FePdPt2 (P4/mmm)

FePdPt2 was built from FePdNi2 (P4/mmm; itself made from Ni3Fe by substitution) by replacing Ni by Pt.

Method
Structure relaxed by PBEsol in the program GPAW. Also run on that structure: LDA (VASP). Relaxed separately: the machine-learned potential MACE-MPA-0.

Computing times, on virtual CPUs of a shared AMD EPYC server
Method | k-points | One run
PBEsol (GPAW) | 11×11×11 | 2.9 min on 8 CPUs
LDA (VASP) | 11×11×11 | not given
MACE-MPA-0 | n/a | under 1 s on 1 CPU
One run is the wall time to compute the 4-atom cell from scratch, at fixed geometry with those k-points, plus any analysis of its bands, orbitals and charges, which differs between methods.

The density of states is a broadened average over interpolated bands, and can be 20% or more from the value at the Fermi level itself. Bulk FePdPt2 (FePdPt2) was computed with parallel spins. At its relaxed geometry under PBEsol, one antiparallel start ends about 40 meV per magnetic atom higher, and no other order was tried.

Structure
data_FePdPt2
_symmetry_space_group_name_H-M 'P4/mmm'
_symmetry_Int_Tables_number 123
_cell_length_a 3.856
_cell_length_b 3.856
_cell_length_c 3.843
_cell_angle_alpha 90
_cell_angle_beta 90
_cell_angle_gamma 90
loop_
_atom_site_label
_atom_site_fract_x
_atom_site_fract_y
_atom_site_fract_z
Fe1 0 0 0
Pt1 0 0.5 0.5
Pd1 0.5 0.5 0

Properties
Formation energy (eV/atom): PBEsol gives −0.151, MACE-MPA-0 gives −0.182
Spin moment per atom (μB): PBEsol gives 1.08, LDA gives 1.04
Volume per atom (Å³): PBEsol gives 14.29, MACE-MPA-0 gives 14.90
Bulk modulus (GPa): MACE-MPA-0 gives 219
Density of states within 0.4 eV of E_F (states/eV per atom): PBEsol gives 1.09, LDA gives 1.19

It has no band gap in PBEsol, and the states at the Fermi level are mainly Fe d and Pt d.

Stability
At 0 K, MACE-MPA-0 finds no imaginary vibration in a supercell of 32 atoms.